Relaxed structures from a DFT study of Mo on In's site in InAs (F-43m)

They can include metastable forms and reference structures, such as a clean host or a free molecule. Learned potentials proposed many of the starting structures, and made any amorphous part.

A periodic cell (As27In26Mo, charge +3), relaxed in r2SCAN+rVV10:
54
Lattice="9.1235 0 -9.1235 0 9.1235 -9.1235 9.1235 9.1235 0" pbc="T T T"
As 10.474 10.496 -16.907
As 16.815 16.818 -16.817
As 13.688 13.69 -16.704
As 10.639 7.613 -13.666
As 7.619 10.618 -13.665
As 13.688 10.706 -13.681
As 10.666 13.692 -13.681
As 16.713 13.69 -13.681
As 13.686 16.717 -13.684
In 6.091 6.098 -12.154
In 9.131 9.116 -12.13
In 12.145 12.169 -12.135
As 13.687 13.689 -10.655
As 10.631 4.59 -10.633
As 7.601 7.602 -10.645
As 13.664 7.61 -10.642
As 4.584 10.618 -10.628
As 10.642 10.64 -10.644
As 7.615 13.655 -10.634
As 16.879 10.516 -10.481
As 10.561 16.82 -10.545
In 6.046 3.085 -9.053
In 3.064 6.069 -9.062
In 9.124 6.121 -9.124
In 6.117 9.117 -9.114
In 12.13 9.112 -9.133
In 9.122 12.129 -9.125
Mo 9.116 18.191 -9.129
As 7.614 4.59 -7.616
As 4.582 7.614 -7.606
As 10.643 7.601 -7.603
As 7.603 10.641 -7.603
As 13.661 10.614 -7.622
As 10.628 13.654 -7.617
In 6.06 0.054 -6.059
In 3.047 3.049 -6.074
In 0.056 6.07 -6.061
In 6.068 6.08 -6.063
In 12.157 6.103 -6.09
In 9.114 9.113 -6.115
In 6.111 12.168 -6.1
In 9.055 3.098 -6.036
In 3.081 9.088 -6.041
As 4.559 4.546 -4.565
As 7.604 7.612 -4.58
As 10.624 10.615 -4.582
In 3.065 0.054 -3.063
In 0.065 3.083 -3.073
In 3.058 6.079 -3.058
In 9.072 6.076 -3.056
In 6.056 9.091 -3.065
In 6.076 3.054 -3.049
In 3.089 3.098 -0.071
In 6.064 6.071 -0.056

A periodic cell (As27In26Mo, charge +1, atomic moments summing to 1.7 μB), relaxed in r2SCAN+rVV10:
54
Lattice="9.1235 0 -9.1235 0 9.1235 -9.1235 9.1235 9.1235 0" pbc="T T T"
As 10.528 10.547 -16.847
As 16.78 16.79 -16.783
As 13.676 13.674 -16.725
In 12.158 9.126 -15.212
As 10.648 7.613 -13.676
As 7.609 10.641 -13.671
As 13.685 10.669 -13.685
As 10.648 13.674 -13.693
As 16.724 13.677 -13.676
As 13.684 16.722 -13.686
In 6.087 6.087 -12.158
In 9.127 9.123 -12.15
In 15.213 9.125 -12.157
In 12.157 12.166 -12.152
As 10.642 4.58 -10.645
As 7.603 7.604 -10.644
As 13.675 7.612 -10.647
As 4.579 10.642 -10.639
As 10.642 10.644 -10.641
As 7.609 13.68 -10.638
As 13.693 13.677 -10.643
As 10.593 16.791 -10.583
As 16.835 10.557 -10.53
In 6.089 3.041 -9.086
In 3.054 6.086 -9.091
In 9.122 6.098 -9.123
In 6.096 9.124 -9.12
In 12.151 9.121 -9.124
In 9.124 12.158 -9.122
Mo 9.118 18.179 -9.128
As 7.603 4.579 -7.603
As 4.574 7.613 -7.596
As 10.642 7.602 -7.603
As 7.605 10.644 -7.604
As 13.667 10.639 -7.607
As 10.637 13.68 -7.607
In 6.076 0.04 -6.074
In 9.094 3.039 -6.091
In 3.04 3.054 -6.08
In 0.025 6.086 -6.069
In 6.076 6.085 -6.068
In 12.16 6.086 -6.088
In 9.121 9.121 -6.093
In 6.094 12.167 -6.091
As 4.561 4.556 -4.562
As 7.602 7.61 -4.567
As 10.638 10.639 -4.576
In 3.053 6.085 -3.05
In 3.05 0.041 -3.046
In 0.032 3.041 -3.032
In 6.086 3.055 -3.041
In 9.107 6.083 -3.049
In 3.032 3.04 -0.035
In 6.071 6.084 -0.024

A periodic cell (As27In26Mo, charge -1), relaxed in r2SCAN+rVV10:
54
Lattice="9.1235 0 -9.1235 0 9.1235 -9.1235 9.1235 9.1235 0" pbc="T T T"
As 16.825 16.818 -16.851
As 10.531 10.523 -16.835
As 13.672 13.67 -16.745
In 12.141 9.134 -15.231
In 9.129 12.125 -15.239
In 12.166 15.194 -15.207
In 18.214 15.23 -15.24
In 15.228 18.216 -15.245
As 10.638 7.593 -13.695
As 7.587 10.634 -13.694
As 13.674 10.661 -13.696
As 10.628 13.672 -13.699
As 16.727 13.674 -13.689
As 13.677 16.736 -13.691
In 9.115 9.116 -12.179
In 15.208 9.138 -12.158
In 12.151 12.171 -12.167
In 9.135 15.226 -12.153
In 15.193 15.195 -12.175
In 18.223 12.127 -12.145
In 12.126 18.216 -12.138
As 10.639 4.547 -10.655
As 13.67 7.595 -10.658
As 4.555 10.634 -10.657
As 7.591 13.685 -10.656
As 7.599 7.588 -10.65
As 16.817 10.525 -10.553
As 10.632 10.634 -10.65
As 13.679 13.673 -10.64
As 10.518 16.818 -10.544
In 12.128 15.23 -9.154
In 9.119 6.063 -9.127
In 15.218 6.103 -9.113
In 6.072 9.116 -9.133
In 12.162 9.119 -9.126
In 3.006 12.123 -9.116
In 15.223 12.126 -9.145
In 9.115 12.174 -9.132
As 7.59 4.548 -7.606
As 4.555 7.594 -7.609
As 10.636 7.591 -7.608
As 7.599 10.634 -7.614
As 13.675 10.638 -7.603
As 10.635 13.687 -7.61
In 6.075 6.077 -6.09
In 9.121 9.12 -6.08
In 6.08 12.17 -6.094
In 12.152 12.167 -6.092
As 4.553 4.553 -4.569
As 7.588 7.597 -4.572
As 10.644 10.638 -4.566
In 6.077 3.039 -3.046
In 3.03 6.075 -3.049
Mo 9.11 9.099 -0.012

A periodic cell (As27In26Mo, charge -1, atomic moments summing to 1.6 μB), relaxed in r2SCAN+rVV10:
54
Lattice="9.1235 0 -9.1235 0 9.1235 -9.1235 9.1235 9.1235 0" pbc="T T T"
In 15.243 15.229 -18.228
As 16.893 16.822 -16.893
As 10.594 10.545 -16.749
As 13.681 13.693 -16.727
In 15.275 18.189 -15.268
In 9.117 6.115 -15.23
In 12.176 9.132 -15.19
In 9.136 12.151 -15.195
In 15.203 12.175 -15.207
In 12.181 15.216 -15.192
As 10.649 7.597 -13.677
As 7.593 10.636 -13.692
As 13.683 10.664 -13.686
As 10.652 13.696 -13.682
As 16.723 13.697 -13.687
As 13.685 16.768 -13.685
In 9.123 9.13 -12.168
In 12.168 12.175 -12.161
In 15.189 15.216 -12.174
In 12.163 6.078 -12.148
In 9.135 15.231 -12.14
In 12.095 18.19 -12.103
As 4.547 10.634 -10.655
As 7.597 13.683 -10.655
As 10.643 4.54 -10.635
As 7.603 7.601 -10.643
As 13.69 7.598 -10.64
As 16.779 10.527 -10.621
As 10.643 10.644 -10.64
As 13.687 13.692 -10.635
As 10.47 16.825 -10.485
Mo 9.124 0.102 -9.121
In 9.123 6.075 -9.121
In 6.075 9.129 -9.126
In 12.173 9.129 -9.118
In 3.034 12.132 -9.099
In 15.222 12.128 -9.145
In 9.124 12.181 -9.122
In 12.123 15.239 -9.138
As 7.605 4.538 -7.607
As 4.557 7.599 -7.603
As 10.643 7.6 -7.603
As 7.603 10.644 -7.606
As 13.698 10.636 -7.593
As 10.649 13.684 -7.591
In 3.05 3.039 -6.076
In 6.086 6.077 -6.095
In 9.123 9.128 -6.076
As 4.563 4.564 -4.559
As 7.599 7.594 -4.568
As 10.652 10.638 -4.556
In 6.068 9.127 -3.06
In 6.078 3.034 -3.042
In 9.117 12.149 -3.042

A periodic cell (As27In26Mo, charge -3), relaxed in r2SCAN+rVV10:
54
Lattice="9.1235 0 -9.1235 0 9.1235 -9.1235 9.1235 9.1235 0" pbc="T T T"
In 12.169 12.137 -18.186
In 15.273 15.258 -18.202
As 16.969 16.892 -16.987
As 10.62 10.553 -16.732
As 13.699 13.712 -16.724
In 18.184 15.256 -15.283
In 15.315 18.138 -15.317
In 9.171 12.142 -15.187
In 15.192 12.175 -15.192
In 12.206 15.221 -15.17
As 10.627 7.574 -13.695
As 7.582 10.631 -13.708
As 13.68 10.638 -13.691
As 10.658 13.709 -13.673
As 16.728 13.703 -13.689
As 13.691 16.813 -13.68
In 9.119 9.13 -12.182
In 15.202 9.133 -12.176
In 6.075 12.143 -12.159
In 18.19 12.116 -12.16
In 12.183 12.174 -12.176
In 15.171 15.212 -12.194
In 12.149 6.076 -12.146
In 9.174 15.251 -12.105
In 12.051 18.138 -12.06
As 4.528 10.628 -10.655
As 7.587 13.687 -10.663
As 10.639 4.515 -10.643
As 7.599 7.592 -10.644
As 13.696 7.587 -10.642
As 16.785 10.495 -10.597
As 10.645 10.642 -10.645
As 13.68 13.704 -10.632
As 10.377 16.892 -10.41
In 15.218 12.111 -9.187
In 12.08 15.262 -9.185
Mo 9.146 0.185 -9.102
In 9.126 6.054 -9.12
In 6.062 9.13 -9.123
In 12.186 9.13 -9.118
In 9.125 12.196 -9.123
As 7.602 4.515 -7.608
As 4.544 7.577 -7.615
As 10.648 7.592 -7.6
As 7.603 10.642 -7.602
As 13.714 10.634 -7.588
As 10.661 13.689 -7.585
In 6.097 6.077 -6.1
In 3.045 9.112 -6.069
In 9.13 9.13 -6.061
In 12.172 12.148 -6.082
As 4.562 4.561 -4.56
As 7.607 7.582 -4.555
As 10.663 10.637 -4.54

A periodic cell (As27In26Mo, charge -3, atomic moments summing to 1.4 μB), relaxed in r2SCAN+rVV10:
54
Lattice="9.1235 0 -9.1235 0 9.1235 -9.1235 9.1235 9.1235 0" pbc="T T T"
In 12.153 12.137 -18.186
In 15.272 15.243 -18.202
As 16.93 16.863 -16.925
As 10.593 10.558 -16.765
As 13.696 13.705 -16.725
In 18.202 15.235 -15.267
In 15.292 18.164 -15.293
In 12.165 9.144 -15.202
In 9.171 12.141 -15.21
In 15.2 12.179 -15.197
In 12.197 15.215 -15.179
As 10.639 7.583 -13.697
As 7.593 10.636 -13.703
As 13.692 10.662 -13.679
As 10.656 13.699 -13.682
As 16.725 13.704 -13.689
As 13.685 16.801 -13.679
In 9.123 9.122 -12.181
In 15.219 9.138 -12.164
In 6.075 12.144 -12.161
In 18.191 12.128 -12.157
In 12.178 12.18 -12.167
In 15.177 15.21 -12.188
In 12.15 6.079 -12.144
In 9.178 15.236 -12.108
In 12.068 18.165 -12.076
As 7.592 13.682 -10.659
As 10.641 4.519 -10.643
As 7.602 7.593 -10.644
As 13.699 7.59 -10.638
As 16.793 10.531 -10.589
As 4.534 10.633 -10.646
As 10.644 10.645 -10.646
As 13.677 13.709 -10.635
As 10.417 16.878 -10.445
In 15.219 12.123 -9.19
In 12.086 15.253 -9.178
Mo 9.125 0.122 -9.109
In 9.125 6.054 -9.121
In 6.064 9.122 -9.122
In 12.181 9.127 -9.122
In 9.124 12.192 -9.12
As 7.599 4.519 -7.609
As 4.543 7.585 -7.61
As 10.646 7.595 -7.602
As 7.6 10.643 -7.602
As 13.71 10.635 -7.598
As 10.661 13.681 -7.589
In 6.096 6.08 -6.103
In 9.125 9.125 -6.065
In 12.175 12.146 -6.079
As 4.563 4.563 -4.56
As 7.612 7.58 -4.554
As 10.652 10.638 -4.545

A periodic cell (As27In26Mo, charge -2, atomic moments summing to 0.7 μB), relaxed in r2SCAN+rVV10:
54
Lattice="9.1235 0 -9.1235 0 9.1235 -9.1235 9.1235 9.1235 0" pbc="T T T"
In 12.151 12.136 -18.21
In 15.255 15.243 -18.216
As 16.902 16.854 -16.913
As 10.581 10.547 -16.778
As 13.689 13.695 -16.733
In 18.201 15.238 -15.259
In 15.272 18.175 -15.281
In 12.153 9.132 -15.211
In 9.152 12.137 -15.211
In 15.195 12.17 -15.204
In 12.184 15.208 -15.191
As 10.634 7.586 -13.697
As 7.584 10.635 -13.704
As 13.679 10.646 -13.69
As 10.646 13.691 -13.685
As 16.723 13.688 -13.689
As 13.682 16.774 -13.686
In 12.152 6.081 -12.159
In 9.115 9.124 -12.184
In 15.209 9.135 -12.165
In 18.207 12.123 -12.154
In 12.169 12.171 -12.171
In 15.18 15.205 -12.183
In 9.16 15.236 -12.125
In 12.086 18.176 -12.097
As 10.641 4.534 -10.651
As 4.537 10.635 -10.657
As 7.588 13.683 -10.661
As 7.597 7.593 -10.648
As 13.688 7.59 -10.647
As 16.795 10.516 -10.58
As 10.637 10.636 -10.649
As 13.677 13.69 -10.635
As 10.447 16.855 -10.474
In 15.218 12.119 -9.165
In 12.101 15.246 -9.165
Mo 9.129 0.088 -9.117
In 9.117 6.057 -9.127
In 6.061 9.124 -9.13
In 12.171 9.121 -9.125
In 9.117 12.181 -9.128
As 7.593 4.533 -7.605
As 4.545 7.589 -7.61
As 10.637 7.589 -7.608
As 7.598 10.635 -7.608
As 13.693 10.632 -7.598
As 10.646 13.682 -7.597
In 6.083 6.08 -6.096
In 9.121 9.12 -6.071
In 12.163 12.153 -6.086
As 4.555 4.559 -4.566
As 7.599 7.586 -4.559
As 10.649 10.635 -4.554
In 6.072 3.029 -3.044

A periodic cell (As27In26Mo, charge -2, atomic moments summing to 2.3 μB), relaxed in r2SCAN+rVV10:
54
Lattice="9.1235 0 -9.1235 0 9.1235 -9.1235 9.1235 9.1235 0" pbc="T T T"
In 12.146 12.137 -18.214
As 16.915 16.784 -16.925
As 10.573 10.576 -16.78
As 13.673 13.69 -16.726
In 15.294 18.153 -15.308
In 12.14 9.147 -15.226
In 9.153 12.149 -15.21
In 15.187 12.165 -15.205
In 12.188 15.214 -15.186
As 10.632 7.583 -13.706
As 7.588 10.627 -13.719
As 13.677 10.638 -13.693
As 10.653 13.694 -13.692
As 16.7 13.699 -13.695
As 13.678 16.799 -13.691
In 12.15 6.082 -12.158
In 9.114 9.118 -12.188
In 15.212 9.143 -12.162
In 12.168 12.165 -12.179
In 18.204 12.155 -12.176
In 15.169 15.218 -12.195
In 9.145 15.206 -12.131
In 12.054 18.155 -12.084
As 10.636 4.53 -10.651
As 7.593 7.591 -10.652
As 4.521 10.624 -10.66
As 10.637 10.633 -10.655
As 7.578 13.664 -10.67
As 13.678 13.694 -10.658
As 13.695 7.585 -10.644
As 16.775 10.58 -10.614
As 10.438 16.787 -10.463
In 15.208 12.141 -9.169
In 12.106 15.21 -9.16
Mo 9.109 0.086 -9.135
In 9.117 6.06 -9.128
In 6.056 9.118 -9.133
In 12.172 9.118 -9.129
In 9.112 12.173 -9.134
In 6.122 15.207 -9.098
As 7.595 4.529 -7.61
As 4.533 7.585 -7.617
As 10.638 7.59 -7.606
As 7.59 10.633 -7.611
As 13.705 10.627 -7.607
As 10.645 13.664 -7.598
In 6.081 6.081 -6.102
In 9.115 9.118 -6.074
In 12.165 12.136 -6.086
In 9.089 15.209 -6.13
As 4.551 4.555 -4.571
As 7.599 7.581 -4.556
As 10.638 10.633 -4.548
In 6.062 3.01 -3.057

A periodic cell (As27In26Mo, atomic moments summing to 0.9 μB), relaxed in r2SCAN+rVV10:
54
Lattice="9.1235 0 -9.1235 0 9.1235 -9.1235 9.1235 9.1235 0" pbc="T T T"
As 10.524 10.533 -16.82
As 16.816 16.797 -16.812
As 13.671 13.676 -16.733
In 9.137 6.098 -15.206
In 6.103 9.121 -15.223
In 12.154 9.139 -15.216
In 12.168 15.209 -15.204
As 10.651 7.61 -13.676
As 7.6 10.642 -13.679
As 13.684 10.672 -13.685
As 10.647 13.68 -13.686
As 16.725 13.682 -13.683
As 13.685 16.737 -13.685
In 6.08 6.086 -12.163
In 9.124 9.127 -12.161
In 15.216 9.138 -12.154
In 12.163 12.174 -12.149
As 10.646 4.566 -10.64
As 7.602 7.604 -10.644
As 13.679 7.609 -10.647
As 16.843 10.538 -10.555
As 4.564 10.645 -10.648
As 10.642 10.644 -10.639
As 7.604 13.689 -10.64
As 13.697 13.679 -10.633
As 10.558 16.802 -10.556
In 6.111 3.014 -9.123
In 3.035 6.103 -9.121
In 9.123 6.089 -9.123
In 15.212 6.099 -9.12
In 6.083 9.127 -9.126
In 12.165 9.127 -9.118
In 9.124 12.17 -9.121
Mo 9.118 18.207 -9.126
As 7.601 4.565 -7.606
As 4.569 7.609 -7.596
As 10.643 7.603 -7.602
As 7.604 10.643 -7.606
As 13.682 10.645 -7.599
As 10.643 13.689 -7.605
In 9.108 3.034 -6.09
In 3.04 3.053 -6.081
In 6.081 6.083 -6.079
In 9.124 9.126 -6.083
In 6.087 12.174 -6.093
As 4.561 4.562 -4.561
As 7.598 7.608 -4.567
As 10.645 10.643 -4.568
In 3.023 -0.001 -3.023
In 0.018 3.035 -3.031
In 6.086 3.054 -3.039
In 3.047 6.084 -3.04
In 9.117 6.096 -3.035
In 3.013 3.013 0.001

A periodic cell (As27In26Mo, atomic moments summing to 2.4 μB), relaxed in r2SCAN+rVV10:
54
Lattice="9.1235 0 -9.1235 0 9.1235 -9.1235 9.1235 9.1235 0" pbc="T T T"
As 10.6 10.527 -16.761
As 16.811 16.81 -16.823
As 13.68 13.685 -16.729
In 9.129 6.113 -15.211
In 12.186 9.132 -15.181
In 9.138 12.146 -15.208
In 15.207 12.174 -15.21
As 10.651 7.605 -13.675
As 7.606 10.643 -13.677
As 13.683 10.673 -13.686
As 10.648 13.687 -13.684
As 16.728 13.687 -13.685
As 13.685 16.732 -13.685
In 6.084 6.084 -12.161
In 12.16 6.074 -12.157
In 9.129 9.124 -12.156
In 15.181 9.127 -12.191
In 12.164 12.175 -12.157
As 13.677 7.604 -10.652
As 10.638 4.542 -10.638
As 7.606 7.6 -10.64
As 16.767 10.515 -10.609
As 4.565 10.641 -10.64
As 10.643 10.648 -10.64
As 7.604 13.691 -10.644
As 13.689 13.686 -10.635
As 10.549 16.809 -10.559
Mo 9.123 0.035 -9.125
In 3.034 6.112 -9.113
In 9.124 6.078 -9.122
In 15.21 6.104 -9.129
In 6.088 9.124 -9.119
In 12.161 9.122 -9.126
In 3.028 12.14 -9.111
In 15.225 12.139 -9.126
In 9.124 12.174 -9.122
As 7.612 4.543 -7.605
As 4.57 7.606 -7.593
As 10.641 7.6 -7.606
As 7.604 10.647 -7.605
As 13.68 10.64 -7.605
As 10.642 13.692 -7.602
In 6.103 0.013 -6.097
In 3.044 3.053 -6.081
In 6.088 6.074 -6.086
In 12.165 6.083 -6.083
In 9.119 9.122 -6.087
As 4.562 4.561 -4.56
As 7.596 7.603 -4.57
As 10.641 10.642 -4.571
In 3.023 0.014 -3.024
In 6.083 3.051 -3.037
In 9.121 6.105 -3.037
In 9.118 12.143 -3.031

A periodic cell (As27In26Mo, charge +2, atomic moments summing to 1.1 μB), relaxed in r2SCAN+rVV10:
54
Lattice="9.1235 0 -9.1235 0 9.1235 -9.1235 9.1235 9.1235 0" pbc="T T T"
As 10.527 10.5 -16.865
As 16.785 16.804 -16.797
As 13.677 13.677 -16.716
As 10.643 7.604 -13.666
As 7.615 10.629 -13.674
As 13.683 10.672 -13.686
As 10.661 13.683 -13.683
As 16.715 13.68 -13.683
As 13.686 16.728 -13.684
In 6.085 6.093 -12.16
In 9.129 9.122 -12.143
In 12.158 12.163 -12.145
As 10.634 4.589 -10.639
As 7.596 7.605 -10.646
As 13.675 7.609 -10.641
As 4.575 10.637 -10.639
As 10.643 10.639 -10.641
As 7.611 13.67 -10.638
As 13.693 13.68 -10.647
As 10.594 16.81 -10.565
As 16.834 10.517 -10.519
In 6.08 3.062 -9.076
In 3.052 6.079 -9.085
In 9.123 6.117 -9.124
In 6.096 9.128 -9.12
In 12.151 9.125 -9.124
In 9.123 12.149 -9.124
Mo 9.115 18.194 -9.129
As 7.612 4.588 -7.609
As 4.575 7.61 -7.603
As 10.648 7.603 -7.601
As 7.603 10.64 -7.605
As 13.671 10.635 -7.608
As 10.634 13.669 -7.612
In 6.075 0.036 -6.076
In 3.033 3.058 -6.077
In 9.082 3.074 -6.064
In 0.035 6.083 -6.072
In 6.069 6.081 -6.069
In 12.165 6.097 -6.084
In 3.044 9.105 -6.069
In 9.118 9.121 -6.1
In 6.094 12.163 -6.094
As 4.559 4.551 -4.564
As 7.603 7.604 -4.577
As 10.632 10.627 -4.574
In 0.044 3.066 -3.052
In 6.078 9.11 -3.051
In 3.05 0.037 -3.046
In 6.088 3.061 -3.047
In 3.059 6.082 -3.048
In 9.095 6.089 -3.042
In 3.046 3.068 -0.046
In 6.075 6.079 -0.03

A periodic cell (As64In63Mo, atomic moments summing to 2.4 μB), relaxed in r2SCAN+rVV10:
128
Lattice="-12.1647 0 12.1647 0 12.1647 12.1647 -12.1647 12.1647 0" pbc="T T T"
In -3.011 0.006 3.014
In -6.08 3.042 3.038
In -9.127 6.089 3.039
In -3.033 6.066 3.033
In -6.078 9.119 3.041
In -12.162 9.157 3.026
In -12.15 15.171 3.026
In -9.091 12.166 3.076
As -4.561 4.559 4.561
As -7.603 7.603 4.562
As -10.636 10.645 4.568
As -13.678 13.679 4.565
In -6.082 0.003 6.082
In -9.127 3.042 6.083
In -3.039 3.041 6.081
In -12.168 6.082 6.085
In -6.083 6.082 6.082
In -15.2 9.125 6.085
In -9.124 9.119 6.088
In -3.043 9.118 6.075
In -12.157 12.162 6.088
In -6.083 12.167 6.082
In -9.117 15.211 6.092
As -7.604 4.559 7.603
As -10.644 7.595 7.608
As -4.563 7.602 7.602
As -13.682 10.645 7.607
As -7.602 10.643 7.601
As -16.725 13.686 7.605
As -10.642 13.688 7.606
As -13.684 16.727 7.604
In -6.086 3.042 9.127
In -15.205 6.082 9.125
In -9.133 6.066 9.131
In -3.04 6.087 9.125
In -18.246 9.126 9.13
In -12.163 9.121 9.126
In -6.09 9.118 9.122
In -15.203 12.165 9.127
In -9.12 12.164 9.121
In -12.162 15.208 9.126
In -6.084 15.209 9.123
In -9.126 18.257 9.131
In -9.153 0.006 9.151
As -13.683 7.6 10.647
As -7.61 7.594 10.644
As -16.723 10.646 10.648
As -10.643 10.646 10.643
As -4.569 10.645 10.633
As -13.684 13.687 10.646
As -7.604 13.687 10.643
As -16.726 16.726 10.645
As -10.646 16.73 10.647
As -13.684 19.776 10.644
As -10.653 4.535 10.652
As -19.767 13.679 10.651
Mo -12.168 0.065 12.162
In -18.243 6.08 12.163
In -12.165 6.073 12.165
In -6.086 6.08 12.166
In -15.204 9.121 12.167
In -9.126 9.122 12.163
In -21.305 9.158 12.17
In -3.021 9.161 12.157
In -18.245 12.161 12.172
In -12.164 12.164 12.165
In -6.085 12.162 12.158
In -21.312 15.167 12.179
In -15.204 15.207 12.167
In -9.124 15.208 12.164
In -3.02 15.169 12.153
In -12.164 18.256 12.166
As -13.579 22.905 13.585
As -13.675 4.535 13.679
As -16.721 7.596 13.686
As -10.646 7.599 13.683
As -19.763 10.646 13.695
As -13.687 10.645 13.687
As -7.606 10.646 13.682
As -22.837 13.556 13.664
As -16.725 13.687 13.687
As -10.645 13.687 13.684
As -4.562 13.679 13.681
As -19.782 16.71 13.685
As -13.683 16.73 13.683
As -7.604 16.728 13.685
As -16.713 19.784 13.675
As -10.645 19.78 13.685
In -9.123 6.083 15.206
In -12.166 9.121 15.204
In -6.081 9.127 15.2
In -15.209 12.164 15.208
In -9.126 12.166 15.203
In -18.241 15.21 15.21
In -12.166 15.208 15.205
In -15.2 18.257 15.202
As -13.685 7.594 16.72
As -16.729 10.643 16.728
As -10.647 10.645 16.723
As -19.752 13.702 16.743
As -13.687 13.687 16.724
As -7.604 13.686 16.725
As -22.806 16.712 16.717
As -16.721 16.739 16.723
As -10.645 16.728 16.725
As -19.765 19.771 16.728
As -13.679 19.782 16.717
As -16.71 22.813 16.713
In -12.162 6.082 18.245
In -9.128 9.126 18.247
In -12.173 12.162 18.242
In -15.208 15.209 18.242
In -18.245 18.249 18.249
As -13.695 10.644 19.76
As -16.741 13.7 19.753
As -10.649 13.679 19.764
As -19.769 16.739 19.776
As -13.687 16.713 19.779
As -22.817 19.783 19.781
As -16.727 19.77 19.769
As -19.782 22.813 19.783
In -12.17 9.16 21.307
In -15.238 12.166 21.254
In -12.177 15.173 21.301
As -13.659 13.565 22.828
As -16.711 16.711 22.81
As -19.776 19.782 22.818
As -22.911 22.906 22.913

A periodic cell (As64In63Mo, charge +1, atomic moments summing to 1.7 μB), relaxed in r2SCAN+rVV10:
128
Lattice="-12.1647 0 12.1647 0 12.1647 12.1647 -12.1647 12.1647 0" pbc="T T T"
Mo -0.001 -0.001 0
In -3.032 3.034 0.025
In -6.08 6.082 0.008
In -9.126 9.133 0.021
In -3.035 0.021 3.035
In -6.085 3.048 3.047
In -0.022 3.034 3.031
In -9.12 6.084 3.045
In -3.047 6.089 3.049
In -12.146 9.132 3.038
In -6.08 9.122 3.048
In -9.13 12.15 3.034
As -4.563 4.564 4.564
As -7.602 7.604 4.562
As -10.646 10.651 4.57
As -13.683 13.683 4.569
In -6.082 0.005 6.082
In -9.119 3.047 6.08
In -3.045 3.047 6.085
In -12.159 6.082 6.085
In -6.082 6.085 6.083
In -0.006 6.082 6.081
In -15.204 9.127 6.086
In -9.119 9.123 6.083
In -3.045 9.122 6.082
In -12.164 12.168 6.095
In -6.081 12.162 6.084
In -9.125 15.207 6.084
As -7.601 4.564 7.602
As -10.645 7.607 7.603
As -4.561 7.604 7.604
As -13.687 10.645 7.605
As -7.604 10.648 7.604
As -16.725 13.685 7.603
As -10.641 13.69 7.606
As -13.685 16.726 7.604
In -9.129 0.021 9.131
In -12.141 3.034 9.134
In -6.078 3.048 9.118
In -15.203 6.084 9.128
In -9.117 6.09 9.117
In -3.043 6.083 9.121
In -18.244 9.126 9.126
In -12.163 9.128 9.126
In -6.084 9.122 9.118
In -0.017 9.132 9.129
In -3.033 12.148 9.132
In -15.204 12.168 9.126
In -9.125 12.167 9.126
In -12.165 15.207 9.127
In -6.083 15.207 9.127
In -9.123 18.247 9.126
As -10.645 4.575 10.646
As -13.686 7.607 10.643
As -7.603 7.607 10.645
As -16.723 10.645 10.642
As -10.643 10.646 10.644
As -4.57 10.65 10.647
As -19.759 13.684 10.646
As -13.684 13.687 10.645
As -7.605 13.69 10.642
As -16.724 16.726 10.645
As -10.641 16.728 10.643
As -13.682 19.765 10.647
In -9.133 3.034 12.141
In -3.037 9.133 12.145
In -12.165 6.097 12.165
In -6.084 6.082 12.159
In -15.204 9.128 12.166
In -9.125 9.128 12.164
In -18.233 12.168 12.166
In -12.164 12.166 12.165
In -6.095 12.167 12.165
In -15.203 15.207 12.165
In -9.125 15.207 12.166
In -12.164 18.24 12.165
As -22.898 13.596 13.595
As -13.598 22.895 13.599
As -13.683 4.574 13.685
As -16.725 7.607 13.685
As -10.642 7.607 13.687
As -13.685 10.646 13.686
As -7.605 10.644 13.688
As -19.758 10.651 13.684
As -16.723 13.69 13.688
As -10.644 13.687 13.686
As -4.57 13.683 13.685
As -19.78 16.715 13.682
As -13.686 16.728 13.688
As -7.604 16.726 13.686
As -16.717 19.778 13.685
As -10.647 19.765 13.683
In -9.127 6.083 15.202
In -12.165 9.128 15.205
In -6.085 9.126 15.204
In -15.203 12.167 15.205
In -9.125 12.168 15.205
In -18.246 15.207 15.204
In -12.164 15.206 15.205
In -15.205 18.247 15.205
As -13.684 7.607 16.726
As -16.724 10.648 16.726
As -10.641 10.644 16.725
As -19.776 13.687 16.717
As -13.687 13.69 16.725
As -7.603 13.685 16.726
As -22.811 16.715 16.714
As -16.728 16.728 16.728
As -10.643 16.726 16.726
As -19.769 19.766 16.724
As -13.685 19.778 16.719
As -16.716 22.809 16.716
In -9.124 9.126 18.245
In -12.165 12.166 18.235
In -15.204 15.207 18.246
In -18.247 18.25 18.247
As -13.682 10.649 19.761
As -16.715 13.687 19.779
As -10.645 13.683 19.761
As -19.765 16.727 19.767
As -13.682 16.715 19.781
As -22.808 19.777 19.776
As -16.724 19.766 19.769
As -19.777 22.809 19.778
As -16.713 16.715 22.813
As -19.774 19.778 22.811
As -13.596 13.598 22.899
As -22.895 22.897 22.898
